Relaxed structures: ZrSi

Films of ZrSi with (100) faces were cut to different thicknesses. Each has the bulk's composition, and bare surfaces. The in-plane lattice was held at the bulk's, and all atoms relaxed.

The (100) surface of ZrSi (Pnma), 3.5 Å film, relaxed in PBE (VASP):
4
Lattice="3.8043 0 0 0 5.3223 0 0 0 15.4685" pbc="T T F"
Zr 0.951 2.081 6.73
Si 0.951 4.683 7.27
Si 2.853 0.639 8.199
Zr 2.853 3.242 8.738

The (100) surface of ZrSi (Pnma), 7.0 Å film, relaxed in PBE (VASP):
8
Lattice="3.8043 0 0 0 5.3223 0 0 0 18.9774" pbc="T T F"
Zr 0.951 2.039 6.786
Si 0.951 4.653 7.264
Si 2.853 0.665 8.019
Zr 2.853 3.288 8.991
Zr 0.951 0.627 9.986
Si 0.951 3.326 10.959
Si 2.853 1.992 11.713
Zr 2.853 4.7 12.192

The (100) surface of ZrSi (Pnma), 10.5 Å film, relaxed in PBE (VASP):
12
Lattice="3.8043 0 0 0 5.3223 0 0 0 22.4862" pbc="T T F"
Zr 0.951 2.07 6.789
Si 0.951 4.688 7.26
Si 2.853 0.705 8.015
Zr 2.853 3.317 8.978
Zr 0.951 0.67 9.993
Si 0.951 3.389 10.949
Si 2.853 1.933 11.537
Zr 2.853 4.652 12.493
Zr 0.951 2.005 13.508
Si 0.951 4.617 14.471
Si 2.853 0.634 15.226
Zr 2.853 3.253 15.697

The (100) surface of ZrSi (Pnma), 14.0 Å film, relaxed in PBE (VASP):
16
Lattice="3.8043 0 0 0 5.3223 0 0 0 25.995" pbc="T T F"
Zr 0.951 2.047 6.783
Si 0.951 4.665 7.265
Si 2.853 0.685 8.013
Zr 2.853 3.297 8.975
Zr 0.951 0.657 9.997
Si 0.951 3.378 10.94
Si 2.853 1.917 11.537
Zr 2.853 4.643 12.475
Zr 0.951 1.982 13.52
Si 0.951 4.578 14.458
Si 2.853 0.717 15.055
Zr 2.853 3.318 15.998
Zr 0.951 0.636 17.02
Si 0.951 3.346 17.982
Si 2.853 2.004 18.73
Zr 2.853 4.708 19.212
